Relaxed structures: CdO

Hydrostatic pressure was applied to CdO. The atoms and the lattice relaxed at each pressure.

CdO (Fm-3m), at 2 GPa, relaxed in PBEsol (VASP):
{"group": "Fm-3m", "cell": {"a": 4.686}, "sites": [["Cd", "4a", 0, 0, 0], ["O", "4b", 0, 0, 0.5]]}

CdO (Fm-3m), at 2 GPa, relaxed in PBE (GPAW):
{"group": "Fm-3m", "cell": {"a": 4.739}, "sites": [["Cd", "4a", 0, 0, 0], ["O", "4b", 0, 0, 0.5]]}

CdO (Fm-3m), at 2 GPa, relaxed in r2SCAN (VASP):
{"group": "Fm-3m", "cell": {"a": 4.702}, "sites": [["Cd", "4a", 0, 0, 0], ["O", "4b", 0, 0, 0.5]]}

CdO (Fm-3m), at 4 GPa, relaxed in PBEsol (VASP):
{"group": "Fm-3m", "cell": {"a": 4.667}, "sites": [["Cd", "4a", 0, 0, 0], ["O", "4b", 0, 0, 0.5]]}

CdO (Fm-3m), at 4 GPa, relaxed in PBE (GPAW):
{"group": "Fm-3m", "cell": {"a": 4.716}, "sites": [["Cd", "4a", 0, 0, 0], ["O", "4b", 0, 0, 0.5]]}

CdO (Fm-3m), at 6 GPa, relaxed in PBEsol (VASP):
{"group": "Fm-3m", "cell": {"a": 4.649}, "sites": [["Cd", "4a", 0, 0, 0], ["O", "4b", 0, 0, 0.5]]}

CdO (Fm-3m), at 6 GPa, relaxed in PBE (GPAW):
{"group": "Fm-3m", "cell": {"a": 4.695}, "sites": [["Cd", "4a", 0, 0, 0], ["O", "4b", 0, 0, 0.5]]}

CdO (Fm-3m), at 6 GPa, relaxed in r2SCAN (VASP):
{"group": "Fm-3m", "cell": {"a": 4.665}, "sites": [["Cd", "4a", 0, 0, 0], ["O", "4b", 0, 0, 0.5]]}

CdO (Fm-3m), at 8 GPa, relaxed in PBEsol (VASP):
{"group": "Fm-3m", "cell": {"a": 4.631}, "sites": [["Cd", "4a", 0, 0, 0], ["O", "4b", 0, 0, 0.5]]}

CdO (Fm-3m), at 8 GPa, relaxed in PBE (GPAW):
{"group": "Fm-3m", "cell": {"a": 4.676}, "sites": [["Cd", "4a", 0, 0, 0], ["O", "4b", 0, 0, 0.5]]}
